Crystal record: Mn3SnGe2 (P6/mmm)

The starting structure is a calculated one from the Open Quantum Materials Database.

Method
The geometry is from PBEsol (VASP, 500 eV cutoff) under symmetry constraints. Single-point runs followed with the hybrid HSE06 (our DFT code).

Computing times, on virtual CPUs of a shared AMD EPYC server
Method | k-points | One run
PBEsol (VASP) | 8×8×10 | not given
rMGGAC (VASP) | 8×8×10 | not given
r2SCAN (our DFT code) | 8×8×10 | 93 s on 2 CPUs
HSE06 (our DFT code) | 7×7×8 | 67 s on 8 CPUs
HSE03 (our DFT code) | 7×7×8 | 56 s on 8 CPUs
PBEsol+DMFT (w2dynamics) | 14×12×12 | not given
One run is the wall time to compute the 6-atom cell from scratch, at fixed geometry with those k-points, plus any analysis of its bands, orbitals and charges, which differs between methods. DMFT's k-points and times are for primitive cells, which can have fewer atoms, and one run covers its bands and all the iterations of its loop.

The formation energy's elemental references include antiferromagnetic fcc Mn. The anisotropy is the energy with the spins across an axis, as a mean over such directions, less that with them along it. Here that axis is the crystal's main axis of symmetry. It is the spin-orbit part alone, with no dipolar or shape energy, for a perfectly ordered crystal at 0 K, from the magnetic force theorem on a finer k-mesh than the one listed (in the first method, 14×14×17). In tests on 17 metals, PBEsol gave the measured sign for 16, but came within a factor of two for only 10. HSE06 tends to make a metal's bands too wide and its moments too large, so a GGA is often nearer to measurement. Bulk Mn3SnGe2 was computed with parallel spins. At its relaxed geometry under PBEsol, the lower of two antiparallel starts ends about 40 meV per magnetic atom higher, and no other order was tried.

Structure
The crystal is hexagonal (P6/mmm). Its primitive cell in JSON:
{"lattice_angstrom": [[5.2233, 0.0, 0.0], [-2.6116, 4.5235, 0.0], [0.0, 0.0, 3.9131]], "species": ["Mn", "Mn", "Mn", "Ge", "Ge", "Sn"], "fractional": [[0.5, 0.0, 0.0], [0.5, 0.5, 0.0], [0.0, 0.5, 0.0], [0.3333, 0.6667, 0.5], [0.6667, 0.3333, 0.5], [0.0, 0.0, 0.0]]}

Stability
At 0 K, PBEsol in our DFT code finds no imaginary vibration at the zone centre, though the machine-learned potential SevenNet-0 finds it unstable, with imaginary vibration in a supercell of 48 atoms (down to 36i cm⁻¹).

Properties
Property | PBEsol | HSE06
Formation energy (eV/atom) | −0.149 | n/a
Spin moment per atom (μB) | 0.94 | 1.40
Volume per atom (Å³) | 15.41 | n/a
Magnetocrystalline anisotropy (positive for an easy axis), in meV/atom | 0.071 | n/a

It has no band gap in PBEsol, and the states at the Fermi level are mainly Mn d. It has none in HSE06 or HSE03 either. Dynamical mean-field theory (PBEsol+DMFT in w2dynamics; U = 6 eV and J = 0.76 eV on Mn d) describes the paramagnet at 600 K. Such results depend on U and J. The paramagnet is a bad metal, in which d electrons of Mn scatter too strongly to form quasiparticles, so it has no mass enhancement. It has unscreened d moments of up to 1.8 μB.